Orthorhombic SrAg2TeS from first principles

SrAg2TeS was derived from SrAg2Te2 (I4/mmm) by replacing 50% of the Te by S in an ordered pattern.

Method
Structure relaxed by HSE06 in the program VASP. Relaxed separately: r2SCAN (VASP).

Computing times, on virtual CPUs of a shared Intel Xeon server
Method | k-points | One run
HSE06 (VASP) | 3×3×3 | not given
r2SCAN (VASP) | 4×4×4 | not given
r2SCAN+D3(BJ) (GPAW) | 4×4×4 | 8.7 min on 6 CPUs
DD-r2SCANH (VASP) | 3×2×3 | not given
One run is the wall time to compute the 10-atom cell from scratch, at fixed geometry with those k-points, plus any analysis of its bands, orbitals and charges, which differs between methods. One run of DD-r2SCANH (VASP) leaves out the run for its permittivity. Semilocal runs correct the energies, forces and stresses of HSE06 (VASP) for a coarse k-mesh, and a single run's time leaves them out.

An atom moved by 1.0 Å as the cell relaxed, so its bonds may not be those that it was built with. The cell's proportions changed by 22% as it relaxed. A machine-learned potential finds that this structure, once disturbed, distorts and gains at least 45 meV per atom. Spin-orbit coupling is left out of the properties listed below, though the crystal holds Te. The formation energy's elemental references include the S8 molecule. The HSE06 k-mesh is coarse, which can put its gap about 0.05 eV off.

Structure
The crystal is orthorhombic (Cmcm). Its primitive cell in extended XYZ format, in Å:
10
Lattice="4.7451 4.7451 0 3.9029 -3.9029 0 -2.3725 -2.3725 -7.0795" pbc="T T T"
Sr 0 0 -0.96
Sr 1.951 -1.951 -6.12
Ag 6.325 0.471 -3.54
Ag 2.323 0.371 -3.54
Ag 4.274 -1.58 -3.54
Ag 4.374 2.422 -3.54
S 1.951 -1.951 -2.261
S 0 0 -4.818
Te 2.373 2.373 -1.396
Te 4.324 0.421 -5.684

Properties
Property | Method and value
Band gap (eV) | HSE06 gives 1.44, r2SCAN gives 1.16
Formation energy (eV/atom) | HSE06 gives −0.848, r2SCAN gives −0.877
Volume per atom (Å³) | HSE06 gives 26.22, r2SCAN gives 26.15

In HSE06 the gap is direct in this ordered cell; the valence edge is mainly Te p and S p. All-electron LDA in the program FLEUR disagrees on the band gap, giving 0.49 eV. PBEsol in the program VASP disagrees on the band gap, giving 0.51 eV.

Stability
At 0 K, PBEsol in the program VASP finds a vibration that is very soft or unstable.